Crystal record: Na4BaBi2 (R-3m)

This crystal was built from Na4BaAs2 (R-3m) by replacing As by Bi.

Our DFT code relaxed the cell in HSE06, with our DFT code's soft PAW datasets, plane waves to 420 eV, Gaussian smearing of 0.02 eV. A copy was also relaxed with r2SCAN (our DFT code) and the machine-learned potential PET-MAD-S 1.6.

Computing times, on virtual CPUs of a shared AMD EPYC server
Method | k-points | One run
HSE06 (our DFT code) | 6×6×6 | 65 s on 6 CPUs
r2SCAN (our DFT code) | 6×6×6 | 52 s on 1 CPU
r2SCAN (our DFT code, second run) | 6×6×6 | 30 s on 1 CPU
B3PW91 (VASP) | 3×3×3 | not given
G0W0@PBEsol (VASP) | 3×3×3 | not given
evGW@r2SCAN (VASP) | 3×3×3 | not given
PET-MAD-S 1.6 | n/a | under 1 s on 1 CPU
One run is the wall time to compute the 7-atom cell from scratch, at fixed geometry with those k-points, plus any analysis of its bands, orbitals and charges, which differs between methods. Semilocal runs correct the energies, forces and stresses of B3PW91 (VASP) for a coarse k-mesh, and a single run's time leaves them out.

Spin-orbit coupling is left out of the properties listed below, though the crystal holds Bi.

The crystal is trigonal (R-3m). Its primitive cell in extended XYZ format, in Å:
7
Lattice="-5.385 0 0 2.6925 -4.6636 0 2.6925 1.5545 9.2438" pbc="T T T"
Na 0 0 3.831
Na 0 -3.109 5.413
Na -2.693 -1.555 2.381
Na 2.693 -1.555 6.862
Bi 0 0 7.079
Bi 0 -3.109 2.165
Ba 0 0 0

At 0 K, HSE06 finds no imaginary vibration at the zone centre, though PET-MAD-S 1.6 finds a vibration that is very soft or unstable.

Band gap (eV): HSE06 gives 0.58, r2SCAN gives 0.66
Formation energy (eV/atom): HSE06 gives −0.642, r2SCAN gives −0.693, PET-MAD-S 1.6 gives −0.709
Volume per atom (Å³): HSE06 gives 33.16, r2SCAN gives 33.18, PET-MAD-S 1.6 gives 33.23
Bulk modulus (GPa): PET-MAD-S 1.6 gives 20
Harmonic-mean electron mass (m_e): r2SCAN gives 0.072

In HSE06 the gap is nearly direct. evGW@r2SCAN tends to overestimate gaps. The self-consistent evGW@r2SCAN in the program VASP gives a band gap of 0.96 eV. SG4 typically makes a semiconductor's gap 1.2 eV too narrow. SG4 in the program VASP disagrees on the band gap, giving 0.05 eV. All-electron WC in the program FLEUR disagrees on the band gap, giving 0.11 eV.